Relaxed structures: Ca3ZrTa3N8

One point defect at a time was put into Ca3ZrTa3N8: Ca vacancy; Ta vacancy. The perfect cell has 30 atoms. Its lattice was held, and the atoms relaxed.

Ca3ZrTa3N8 (R-3m), relaxed in r2SCAN:
{"group": "R-3m", "cell": {"a": 6.319, "c": 16.807}, "sites": [["Ca", "9d", 0, 0.5, 0.5], ["N", "6c", 0, 0, 0.2623], ["N", "18h", 0.009, 0.5045, 0.2667], ["Ta", "9e", 0, 0.5, 0], ["Zr", "3a", 0, 0, 0]]}

Ca3ZrTa3N8 (R-3m), relaxed in PBEsol:
{"group": "R-3m", "cell": {"a": 6.281, "c": 16.695}, "sites": [["Ca", "9d", 0, 0.5, 0.5], ["N", "6c", 0, 0, 0.2619], ["N", "18h", 0.009, 0.5045, 0.266], ["Ta", "9e", 0, 0.5, 0], ["Zr", "3a", 0, 0, 0]]}

A neutral Ca vacancy in Ca3ZrTa3N8 (R-3m), 30-atom cell, relaxed in r2SCAN:
{"group": "C2/m", "cell": {"a": 10.944, "b": 6.319, "c": 11.784, "beta": 108.03}, "sites": [["Ca", "2d", 0, 0.5, 0.5], ["Ca", "4e", 0.25, 0.25, 0], ["Ca", "4f", 0.25, 0.25, 0.5], ["N", "4i", 0.1069, 0.5, 0.8523], ["N", "4i", 0.1139, 0, 0.8478], ["N", "4i", 0.1161, 0, 0.345], ["N", "4i", 0.1192, 0.5, 0.3548], ["N", "8j", 0.1308, 0.2454, 0.6438], ["N", "8j", 0.1404, 0.2624, 0.1553], ["Ta", "4i", 0.2267, 0, 0.7362], ["Ta", "8j", 0.0143, 0.2504, 0.2382], ["Zr", "4i", 0.2416, 0.5, 0.7508]]}

A neutral Ca vacancy in Ca3ZrTa3N8 (R-3m), 30-atom cell, relaxed in PBEsol:
{"group": "C2/m", "cell": {"a": 10.878, "b": 6.281, "c": 11.706, "beta": 108.04}, "sites": [["Ca", "2a", 0, 0, 0], ["Ca", "4e", 0.25, 0.25, 0], ["Ca", "4f", 0.25, 0.25, 0.5], ["N", "4i", 0.1093, 0, 0.3528], ["N", "4i", 0.1146, 0.5, 0.8474], ["N", "4i", 0.116, 0.5, 0.3489], ["N", "4i", 0.1189, 0, 0.857], ["N", "8j", 0.13, 0.254, 0.1451], ["N", "8j", 0.1377, 0.2364, 0.6557], ["Ta", "4i", 0.2341, 0.5, 0.24], ["Ta", "8j", 0.0094, 0.2505, 0.7415], ["Zr", "4i", 0.2455, 0, 0.2518]]}

A neutral Ta vacancy in Ca3ZrTa3N8 (R-3m), 30-atom cell, relaxed in r2SCAN:
{"group": "C2/m", "cell": {"a": 10.944, "b": 6.319, "c": 11.784, "beta": 108.03}, "sites": [["Ca", "4i", 0.2436, 0, 0.247], ["Ca", "8j", 0.0041, 0.2427, 0.7376], ["N", "4i", 0.1326, 0.5, 0.8964], ["N", "4i", 0.1352, 0.5, 0.3964], ["N", "4i", 0.139, 0, 0.9009], ["N", "4i", 0.142, 0, 0.3947], ["N", "8j", 0.1181, 0.2579, 0.0967], ["N", "8j", 0.1325, 0.2752, 0.6078], ["Ta", "2b", 0, 0.5, 0], ["Ta", "4e", 0.25, 0.25, 0], ["Ta", "4f", 0.25, 0.25, 0.5], ["Zr", "2a", 0, 0, 0], ["Zr", "2d", 0, 0.5, 0.5]]}

A neutral Ta vacancy in Ca3ZrTa3N8 (R-3m), 30-atom cell, relaxed in PBEsol:
{"group": "C2/m", "cell": {"a": 10.878, "b": 6.281, "c": 11.706, "beta": 108.04}, "sites": [["Ca", "4i", 0.2443, 0, 0.2474], ["Ca", "8j", 0.0035, 0.243, 0.7383], ["N", "4i", 0.1322, 0.5, 0.8956], ["N", "4i", 0.1352, 0.5, 0.3957], ["N", "4i", 0.1386, 0, 0.9], ["N", "4i", 0.1418, 0, 0.394], ["N", "8j", 0.1184, 0.2578, 0.0979], ["N", "8j", 0.1318, 0.2743, 0.6079], ["Ta", "2b", 0, 0.5, 0], ["Ta", "4e", 0.25, 0.25, 0], ["Ta", "4f", 0.25, 0.25, 0.5], ["Zr", "2a", 0, 0, 0], ["Zr", "2d", 0, 0.5, 0.5]]}
